Relaxed structures: KUO3

In KUO3, one U atom in 7 was replaced by Ti or Mo. All runs used one cell of 35 atoms, in which the atoms and the lattice relaxed.

KUO3 (Pm-3m), spin-polarized, relaxed in PBEsol:
{"group": "Pm-3m", "cell": {"a": 4.285}, "sites": [["K", "1a", 0, 0, 0], ["O", "3c", 0, 0.5, 0.5], ["U", "1b", 0.5, 0.5, 0.5]]}

KUO3 (Pm-3m), spin-polarized, relaxed in LDA+U:
{"group": "Pm-3m", "cell": {"a": 4.272}, "sites": [["K", "1a", 0, 0, 0], ["O", "3c", 0, 0.5, 0.5], ["U", "1b", 0.5, 0.5, 0.5]]}

KUO3 (Pm-3m), spin-polarized, relaxed in r2SCAN:
{"group": "Pm-3m", "cell": {"a": 4.303}, "sites": [["K", "1a", 0, 0, 0], ["O", "3c", 0, 0.5, 0.5], ["U", "1b", 0.5, 0.5, 0.5]]}

Ti substituting for U in KUO3 (Pm-3m), 1 in 7, spin-polarized, relaxed in PBEsol:
{"group": "R-3", "cell": {"a": 15.772, "c": 7.31}, "sites": [["K", "3a", 0, 0, 0], ["K", "18f", 0.046, 0.2328, 0.6643], ["O", "9e", 0, 0.5, 0], ["O", "18f", 0.0219, 0.6172, 0.3252], ["O", "18f", 0.0219, 0.1135, 0.3421], ["O", "18f", 0.0725, 0.8598, 0.9995], ["Ti", "3b", 0, 0, 0.5], ["U", "18f", 0.0445, 0.2329, 0.176]]}

Ti substituting for U in KUO3 (Pm-3m), 1 in 7, spin-polarized, relaxed in LDA+U:
{"group": "R-3", "cell": {"a": 15.706, "c": 7.282}, "sites": [["K", "3a", 0, 0, 0], ["K", "18f", 0.0457, 0.2323, 0.664], ["O", "9e", 0, 0.5, 0], ["O", "18f", 0.0219, 0.1131, 0.343], ["O", "18f", 0.0219, 0.6172, 0.3241], ["O", "18f", 0.0727, 0.8602, 0.9993], ["Ti", "3b", 0, 0, 0.5], ["U", "18f", 0.0442, 0.2325, 0.1767]]}

Ti substituting for U in KUO3 (Pm-3m), 1 in 7, spin-polarized, relaxed in r2SCAN:
{"group": "R-3", "cell": {"a": 15.833, "c": 7.338}, "sites": [["K", "3a", 0, 0, 0], ["K", "18f", 0.0461, 0.2333, 0.6646], ["O", "9e", 0, 0.5, 0], ["O", "18f", 0.0219, 0.6171, 0.3253], ["O", "18f", 0.0219, 0.1134, 0.3422], ["O", "18f", 0.0724, 0.8597, 0.9995], ["Ti", "3b", 0, 0, 0.5], ["U", "18f", 0.0445, 0.2328, 0.1762]]}

Mo substituting for U in KUO3 (Pm-3m), 1 in 7, spin-polarized, relaxed in PBEsol:
{"group": "R-3", "cell": {"a": 15.809, "c": 7.329}, "sites": [["K", "3a", 0, 0, 0], ["K", "18f", 0.0461, 0.2329, 0.6641], ["Mo", "3b", 0, 0, 0.5], ["O", "9e", 0, 0.5, 0], ["O", "18f", 0.0221, 0.6173, 0.3258], ["O", "18f", 0.0224, 0.1155, 0.3397], ["O", "18f", 0.0723, 0.8595, 0.9994], ["U", "18f", 0.0449, 0.2336, 0.1748]]}

Mo substituting for U in KUO3 (Pm-3m), 1 in 7, spin-polarized, relaxed in LDA+U:
{"group": "R-3", "cell": {"a": 15.769, "c": 7.32}, "sites": [["K", "3a", 0, 0, 0], ["K", "18f", 0.0462, 0.2333, 0.664], ["Mo", "3b", 0, 0, 0.5], ["O", "9e", 0, 0.5, 0], ["O", "18f", 0.022, 0.1111, 0.3444], ["O", "18f", 0.0237, 0.6177, 0.3274], ["O", "18f", 0.0718, 0.8597, 0.0005], ["U", "18f", 0.0451, 0.2339, 0.1741]]}
